Relaxed structures: ZnSnBi2

In ZnSnBi2, every Sn atom was replaced by Si or Pb. Each began in the structure of ZnSnBi2, and the atoms and the lattice relaxed within its symmetry.

ZnSiBi2 (I-42d), relaxed in r2SCAN+SOC:
{"group": "I-42d", "cell": {"a": 6.291, "c": 12.461}, "sites": [["Bi", "8d", 0.2493, 0.75, 0.625], ["Si", "4b", 0, 0, 0.5], ["Zn", "4a", 0, 0, 0]]}

ZnSiBi2 (I-42d), relaxed in HSE06:
{"group": "I-42d", "cell": {"a": 6.294, "c": 12.37}, "sites": [["Bi", "8d", 0.2448, 0.75, 0.625], ["Si", "4b", 0, 0, 0.5], ["Zn", "4a", 0, 0, 0]]}

ZnPbBi2 (I-42d), relaxed in PBEsol:
{"group": "I-42d", "cell": {"a": 6.528, "c": 13.296}, "sites": [["Bi", "8d", 0.2105, 0.75, 0.125], ["Pb", "4b", 0, 0, 0.5], ["Zn", "4a", 0, 0, 0]]}

ZnPbBi2 (I-42d), relaxed in r2SCAN+SOC:
{"group": "I-42d", "cell": {"a": 6.615, "c": 13.383}, "sites": [["Bi", "8d", 0.2111, 0.75, 0.125], ["Pb", "4b", 0, 0, 0.5], ["Zn", "4a", 0, 0, 0]]}

ZnPbBi2 (I-42d), relaxed in HISS:
{"group": "I-42d", "cell": {"a": 6.535, "c": 13.272}, "sites": [["Bi", "8d", 0.2169, 0.75, 0.125], ["Pb", "4b", 0, 0, 0.5], ["Zn", "4a", 0, 0, 0]]}

ZnPbBi2 (I-42d), relaxed in HSE06:
{"group": "I-42d", "cell": {"a": 6.581, "c": 13.369}, "sites": [["Bi", "8d", 0.2163, 0.75, 0.125], ["Pb", "4b", 0, 0, 0.5], ["Zn", "4a", 0, 0, 0]]}

ZnPbBi2 (I-42d), held on the lattice of ZnSnBi2, relaxed in r2SCAN:
{"group": "I-42d", "cell": {"a": 6.505, "c": 13.121}, "sites": [["Bi", "8d", 0.2109, 0.75, 0.125], ["Pb", "4b", 0, 0, 0.5], ["Zn", "4a", 0, 0, 0]]}

ZnPbBi2 (I-42d), held on the lattice of ZnSnBi2, relaxed in PBEsol:
{"group": "I-42d", "cell": {"a": 6.467, "c": 13.056}, "sites": [["Bi", "8d", 0.2098, 0.75, 0.125], ["Pb", "4b", 0, 0, 0.5], ["Zn", "4a", 0, 0, 0]]}

ZnPbBi2 (I-42d), held on the lattice of ZnSnBi2, relaxed in r2SCAN+SOC:
{"group": "I-42d", "cell": {"a": 6.528, "c": 13.168}, "sites": [["Bi", "8d", 0.2101, 0.75, 0.125], ["Pb", "4b", 0, 0, 0.5], ["Zn", "4a", 0, 0, 0]]}

ZnPbBi2 (I-42d), held on the lattice of ZnSnBi2, relaxed in HSE06:
{"group": "I-42d", "cell": {"a": 6.515, "c": 13.123}, "sites": [["Bi", "8d", 0.2152, 0.75, 0.125], ["Pb", "4b", 0, 0, 0.5], ["Zn", "4a", 0, 0, 0]]}
